SrCu3InTe4 (Ama2)

SrCu3InTe4 was modelled from BaCu3InS4 (Ama2) by replacing Ba by Sr, then replacing S by Te.

We optimised the atoms and lattice with plane-wave r2SCAN in VASP, keeping the symmetry. We then ran the hybrid HSE06 (VASP) on the result. For comparison we relaxed it with PBEsol (VASP).

Computing times, on virtual CPUs of a shared Intel Xeon server
Method | k-points | One run
r2SCAN (VASP) | 2×4×4 | not given
r2SCAN (GPAW) | 2×4×4 | 31 min on 8 CPUs
PBEsol (VASP) | 2×4×4 | not given
revTPSS (VASP) | 2×4×4 | not given
TASK (GPAW) | 2×4×4 | 7.2 min on 8 CPUs
PBE0 (VASP) | 1×2×2 | not given
HSE06 (VASP) | 1×2×2 | not given
One run is the wall time to compute the 18-atom cell from scratch, at fixed geometry with those k-points, plus any analysis of its bands, orbitals and charges, which differs between methods.

Spin-orbit coupling is left out of the properties listed below, though the crystal holds Te.

The crystal is orthorhombic (Ama2). Its primitive cell in POSCAR format:
SrCu3InTe4
1.0
11.7098 0 0
0 5.8787 3.6614
0 -5.8787 3.6614
Te Cu In Sr
8 6 2 2
Direct
0.25 0.8282 0.6796
0.75 0.6796 0.8282
0.25 0.1318 0.2912
0.75 0.2912 0.1318
0.0702 0.4917 0.0088
0.9298 0.0088 0.4917
0.4298 0.4917 0.0088
0.5702 0.0088 0.4917
0.25 0.5025 0.2637
0.75 0.2637 0.5025
0.1335 0.8333 0.3511
0.8665 0.3511 0.8333
0.3665 0.8333 0.3511
0.6335 0.3511 0.8333
0.25 0.4373 0.721
0.75 0.721 0.4373
0 0.9832 0.9832
0.5 0.9832 0.9832

At 0 K, the machine-learned potential SevenNet-l3i5 finds no imaginary vibration in a supercell of 72 atoms.

Property | r2SCAN | HSE06 | PBEsol
Band gap (eV) | 0.98 | 1.50 | 0.55
Formation energy (eV/atom) | −0.580 | n/a | −0.441
Volume per atom (Å³) | 28.00 | n/a | 26.90
Harmonic-mean electron mass (m_e) | 0.493 | n/a | 0.500

In r2SCAN the gap is indirect; the valence edge is mainly Te p and Cu d. PBE0 typically makes a semiconductor's gap 0.5 eV too wide. The hybrid PBE0 in the program VASP disagrees on the band gap, giving 2.12 eV.